Relaxed structures: MgY2Rh4P3

In MgY2Rh4P3, one Y atom in 6 was replaced by Zr, Lu or Hf. All runs used one cell of 30 atoms, in which the atoms and the lattice relaxed.

MgY2Rh4P3 (C222), relaxed in HISS:
{"group": "C222", "cell": {"a": 5.5, "b": 5.501, "c": 10.609}, "sites": [["Mg", "2a", 0, 0, 0], ["P", "2b", 0, 0.5, 0], ["P", "4k", 0.25, 0.25, 0.3702], ["Rh", "2c", 0, 0.5, 0.5], ["Rh", "2d", 0, 0, 0.5], ["Rh", "4k", 0.25, 0.25, 0.1591], ["Y", "4k", 0.25, 0.25, 0.7368]]}

MgY2Rh4P3 (C222), relaxed in HSE06:
{"group": "C222", "cell": {"a": 5.516, "b": 5.517, "c": 10.629}, "sites": [["Mg", "2a", 0, 0, 0], ["P", "2b", 0, 0.5, 0], ["P", "4k", 0.25, 0.25, 0.3699], ["Rh", "2c", 0, 0.5, 0.5], ["Rh", "2d", 0, 0, 0.5], ["Rh", "4k", 0.25, 0.25, 0.1583], ["Y", "4k", 0.25, 0.25, 0.7377]]}

Zr substituting for Y in MgY2Rh4P3 (C222), 1 in 6, relaxed in r2SCAN:
30
Lattice="-3.8987 -3.8904 0 -3.8975 7.7794 0 0 0 -10.7048" pbc="T T T"
Mg -3.898 0 -10.662
P -1.949 1.945 -10.601
Rh -1.865 -0.098 -9.004
Rh -5.847 3.889 -8.984
Rh -2.033 3.988 -9.004
Y -3.913 -1.943 -7.923
Y -3.883 1.942 -7.923
Zr -3.898 5.834 -7.764
P -1.931 -0.018 -6.758
P -5.847 3.889 -6.755
P -1.967 3.908 -6.758
Rh -3.898 0 -5.368
Rh -5.852 1.945 -5.369
Rh -1.949 1.945 -5.391
Rh -3.9 3.894 -5.372
Rh -5.842 5.834 -5.369
Rh -3.895 7.775 -5.372
P -3.91 -1.944 -3.955
P -3.887 1.944 -3.955
P -3.898 5.834 -3.972
Y -5.846 0.012 -2.808
Y -1.95 -0.012 -2.808
Y -5.847 3.889 -2.821
Rh -3.92 -1.941 -1.684
Rh -3.877 1.94 -1.684
Rh -3.898 5.834 -1.72
P -5.856 1.953 -0.037
Mg -7.764 3.865 -0.004
Mg -3.93 3.913 -0.004
P -5.838 5.826 -0.037

Zr substituting for Y in MgY2Rh4P3 (C222), 1 in 6, relaxed in PBEsol (doubtful: it relaxed to a cell whose proportions differ from the given one's by over 8%):
30
Lattice="-3.8745 -3.8673 0 -3.873 7.7331 0 0 0 -10.6216" pbc="T T T"
Mg -3.874 -0.001 -10.573
P -1.937 1.933 -10.525
Rh -1.856 -0.093 -8.951
Rh -2.017 3.96 -8.951
Rh -5.811 3.866 -8.934
Y -3.888 -1.933 -7.851
Y -3.86 1.932 -7.851
Zr -3.873 5.8 -7.701
P -1.921 -0.018 -6.711
P -5.811 3.866 -6.708
P -1.953 3.884 -6.711
Rh -3.874 -0.001 -5.327
Rh -5.814 1.933 -5.326
Rh -1.937 1.933 -5.343
Rh -3.875 3.87 -5.33
Rh -5.807 5.799 -5.326
Rh -3.871 7.73 -5.33
P -3.884 -1.933 -3.919
P -3.864 1.932 -3.919
P -3.873 5.8 -3.936
Y -5.812 0.013 -2.795
Y -1.936 -0.014 -2.795
Y -5.811 3.866 -2.809
Rh -3.899 -1.925 -1.653
Rh -3.849 1.924 -1.653
Rh -3.873 5.8 -1.691
P -5.821 1.942 -0.034
Mg -7.717 3.847 -0.008
Mg -3.904 3.885 -0.008
P -5.8 5.79 -0.034

Zr substituting for Y in MgY2Rh4P3 (C222), 1 in 6, relaxed in HSE06:
30
Lattice="-3.878 -3.8697 0 -3.8769 7.7384 0 0 0 -10.6859" pbc="T T T"
Mg -3.878 0 -10.64
P -1.939 1.935 -10.578
Rh -1.852 -0.093 -8.976
Rh -5.816 3.869 -8.962
Rh -2.025 3.962 -8.976
Y -3.892 -1.931 -7.894
Y -3.863 1.931 -7.894
Zr -3.877 5.804 -7.732
P -1.918 -0.018 -6.743
P -5.816 3.869 -6.745
P -1.959 3.887 -6.743
Rh -3.878 0 -5.363
Rh -5.821 1.936 -5.36
Rh -1.939 1.935 -5.381
Rh -3.88 3.875 -5.363
Rh -5.811 5.802 -5.36
Rh -3.874 7.733 -5.363
P -3.889 -1.934 -3.953
P -3.866 1.933 -3.953
P -3.877 5.804 -3.97
Y -5.816 0.012 -2.819
Y -1.939 -0.013 -2.819
Y -5.816 3.869 -2.829
Rh -3.899 -1.929 -1.693
Rh -3.856 1.928 -1.693
Rh -3.877 5.804 -1.728
P -5.829 1.943 -0.03
Mg -7.723 3.847 -0.005
Mg -3.909 3.89 -0.005
P -5.803 5.795 -0.03

Lu substituting for Y in MgY2Rh4P3 (C222), 1 in 6, relaxed in r2SCAN:
30
Lattice="-3.9123 -3.9077 0 -3.9111 7.8142 0 0 0 -10.6727" pbc="T T T"
Mg -3.912 0 -10.658
Mg -7.811 3.895 -10.669
Mg -3.924 3.919 -10.669
P -1.956 1.953 -10.646
Rh -1.928 -0.037 -8.986
Rh -5.867 3.907 -8.972
Rh -1.983 3.943 -8.986
Y -3.917 -1.954 -7.891
Y -3.907 1.953 -7.891
Lu -3.911 5.861 -7.848
P -1.949 -0.009 -6.732
P -5.867 3.907 -6.728
P -1.962 3.916 -6.732
Rh -3.912 0 -5.341
Rh -5.868 1.955 -5.338
Rh -1.956 1.953 -5.349
Rh -3.912 3.909 -5.342
Rh -5.867 5.859 -5.338
Rh -3.911 7.812 -5.342
P -3.917 -1.954 -3.947
P -3.907 1.953 -3.947
P -3.911 5.861 -3.949
Y -5.865 0.002 -2.789
Y -1.959 -0.003 -2.789
Y -5.867 3.907 -2.79
Rh -3.92 -1.954 -1.684
Rh -3.904 1.954 -1.684
Rh -3.911 5.861 -1.693
P -1.958 -1.956 -0.018
P -5.866 1.956 -0.018

Lu substituting for Y in MgY2Rh4P3 (C222), 1 in 6, relaxed in PBEsol (doubtful: it relaxed to a cell whose proportions differ from the given one's by over 8%):
30
Lattice="-3.8902 -3.8855 0 -3.8895 7.7704 0 0 0 -10.5829" pbc="T T T"
Mg -3.89 0 -10.567
P -1.945 1.943 -10.556
Mg -7.768 3.876 -10.581
Mg -3.901 3.894 -10.581
Rh -1.919 -0.035 -8.927
Rh -5.835 3.885 -8.916
Rh -1.971 3.92 -8.927
Y -3.895 -1.943 -7.818
Y -3.885 1.942 -7.818
Lu -3.89 5.828 -7.78
P -1.94 -0.008 -6.679
P -5.835 3.885 -6.676
P -1.95 3.893 -6.679
Rh -3.89 0 -5.296
Rh -5.835 1.944 -5.292
Rh -1.945 1.943 -5.302
Rh -3.89 3.887 -5.297
Rh -5.834 5.826 -5.292
Rh -3.889 7.768 -5.297
P -3.895 -1.942 -3.908
P -3.885 1.942 -3.908
P -3.89 5.828 -3.912
Y -5.832 0.002 -2.772
Y -1.948 -0.003 -2.772
Y -5.835 3.885 -2.773
Rh -3.898 -1.942 -1.652
Rh -3.882 1.941 -1.652
Rh -3.89 5.828 -1.662
P -5.834 1.945 -0.017
P -5.835 5.825 -0.017

Lu substituting for Y in MgY2Rh4P3 (C222), 1 in 6, relaxed in HSE06:
30
Lattice="-3.897 -3.8923 0 -3.8963 7.7839 0 0 0 -10.6333" pbc="T T T"
Mg -3.897 0 -10.621
P -1.948 1.946 -10.612
Mg -7.783 3.882 -10.63
Mg -3.907 3.901 -10.63
Rh -1.926 -0.029 -8.947
Rh -5.845 3.892 -8.936
Rh -1.97 3.921 -8.947
Y -3.901 -1.946 -7.851
Y -3.893 1.946 -7.851
Lu -3.896 5.838 -7.819
P -1.944 -0.006 -6.703
P -5.845 3.892 -6.699
P -1.952 3.898 -6.703
Rh -3.897 0 -5.32
Rh -5.845 1.947 -5.317
Rh -1.948 1.946 -5.326
Rh -3.896 3.894 -5.321
Rh -5.845 5.836 -5.317
Rh -3.897 7.782 -5.321
P -3.901 -1.946 -3.934
P -3.892 1.945 -3.934
P -3.896 5.838 -3.938
Y -5.843 0.002 -2.788
Y -1.951 -0.002 -2.788
Y -5.845 3.892 -2.788
Rh -3.904 -1.946 -1.683
Rh -3.889 1.946 -1.683
Rh -3.896 5.838 -1.692
P -1.95 -1.949 -0.016
P -5.843 1.948 -0.016

Hf substituting for Y in MgY2Rh4P3 (C222), 1 in 6, relaxed in r2SCAN:
30
Lattice="-3.8915 -3.882 0 -3.8892 7.7618 0 0 0 -10.7372" pbc="T T T"
Mg -3.891 -0.001 -10.675
P -1.945 1.94 -10.612
Rh -1.827 -0.141 -9.018
Rh -5.835 3.88 -8.99
Rh -2.063 4.022 -9.018
Y -3.909 -1.938 -7.948
Y -3.873 1.936 -7.948
Hf -3.89 5.821 -7.768
P -1.925 -0.023 -6.776
P -5.835 3.88 -6.768
P -1.965 3.904 -6.776
Rh -3.891 -0.001 -5.384
Rh -5.84 1.941 -5.384
Rh -1.945 1.94 -5.422
Rh -3.893 3.886 -5.389
Rh -5.831 5.819 -5.384
Rh -3.887 7.756 -5.389
P -3.909 -1.939 -3.967
P -3.873 1.937 -3.967
P -3.89 5.821 -3.981
Y -5.834 0.012 -2.819
Y -1.947 -0.014 -2.819
Y -5.835 3.88 -2.83
Rh -3.921 -1.928 -1.695
Rh -3.861 1.926 -1.695
Rh -3.89 5.821 -1.729
P -5.838 1.943 -0.078
P -5.833 5.817 -0.078
Mg -7.736 3.858 -0.008
Mg -3.935 3.902 -0.008

Hf substituting for Y in MgY2Rh4P3 (C222), 1 in 6, relaxed in PBEsol (doubtful: it relaxed to a cell whose proportions differ from the given one's by over 8%):
30
Lattice="-3.8687 -3.8596 0 -3.8662 7.7167 0 0 0 -10.6523" pbc="T T T"
Mg -3.868 -0.001 -10.582
P -1.934 1.929 -10.532
Rh -1.821 -0.135 -8.964
Rh -2.046 3.993 -8.964
Rh -5.801 3.858 -8.942
Y -3.887 -1.928 -7.875
Y -3.849 1.927 -7.875
Hf -3.867 5.787 -7.71
P -1.917 -0.022 -6.727
P -5.801 3.858 -6.722
P -1.95 3.88 -6.727
Rh -1.934 1.929 -5.371
Rh -3.868 -0.001 -5.34
Rh -5.804 1.93 -5.34
Rh -3.869 3.863 -5.346
Rh -5.798 5.785 -5.34
Rh -3.865 7.712 -5.346
P -3.885 -1.928 -3.93
P -3.851 1.926 -3.93
P -3.867 5.787 -3.945
Y -5.802 0.014 -2.806
Y -1.934 -0.016 -2.806
Y -5.801 3.858 -2.816
Rh -3.902 -1.91 -1.664
Rh -3.833 1.908 -1.664
Rh -3.867 5.787 -1.7
P -5.807 1.934 -0.071
P -5.795 5.781 -0.071
Mg -7.693 3.842 -0.014
Mg -3.909 3.873 -0.014

Hf substituting for Y in MgY2Rh4P3 (C222), 1 in 6, relaxed in HISS:
30
Lattice="-3.8594 -3.8504 0 -3.8584 7.6999 0 0 0 -10.7147" pbc="T T T"
Mg -3.859 0 -10.655
P -1.929 1.925 -10.584
Rh -1.815 -0.122 -8.978
Rh -5.788 3.85 -8.965
Rh -2.043 3.971 -8.978
Y -3.875 -1.919 -7.906
Y -3.843 1.918 -7.906
Hf -3.859 5.775 -7.723
P -1.906 -0.022 -6.756
P -5.788 3.85 -6.759
P -1.953 3.872 -6.756
Rh -3.859 0 -5.378
Rh -5.793 1.928 -5.373
Rh -1.929 1.925 -5.407
Rh -3.862 3.857 -5.376
Rh -5.783 5.771 -5.373
Rh -3.855 7.692 -5.376
P -3.876 -1.923 -3.968
P -3.842 1.922 -3.968
P -3.859 5.775 -3.98
Y -5.787 0.013 -2.843
Y -1.931 -0.013 -2.843
Y -5.788 3.85 -2.845
Rh -3.883 -1.911 -1.716
Rh -3.835 1.911 -1.716
Rh -3.859 5.775 -1.747
P -5.796 1.929 -0.056
P -5.78 5.77 -0.056
Mg -7.678 3.831 -0.01
Mg -3.898 3.868 -0.01

Hf substituting for Y in MgY2Rh4P3 (C222), 1 in 6, relaxed in HSE06:
30
Lattice="-3.8721 -3.864 0 -3.8705 7.7265 0 0 0 -10.7188" pbc="T T T"
Mg -3.872 -0.001 -10.657
P -1.936 1.932 -10.59
Rh -1.821 -0.124 -8.994
Rh -5.807 3.863 -8.974
Rh -2.05 3.987 -8.994
Y -3.887 -1.927 -7.919
Y -3.856 1.926 -7.919
Hf -3.871 5.795 -7.745
P -1.914 -0.022 -6.761
P -5.807 3.863 -6.76
P -1.957 3.885 -6.761
Rh -3.872 -0.001 -5.378
Rh -5.812 1.934 -5.376
Rh -1.936 1.932 -5.408
Rh -3.874 3.87 -5.378
Rh -5.802 5.792 -5.376
Rh -3.867 7.72 -5.378
P -3.888 -1.929 -3.965
P -3.855 1.928 -3.965
P -3.871 5.795 -3.978
Y -5.806 0.013 -2.83
Y -1.937 -0.014 -2.83
Y -5.807 3.863 -2.837
Rh -3.898 -1.917 -1.704
Rh -3.845 1.916 -1.704
Rh -3.871 5.795 -1.736
P -5.814 1.935 -0.06
P -5.799 5.79 -0.06
Mg -7.701 3.845 -0.011
Mg -3.913 3.881 -0.011
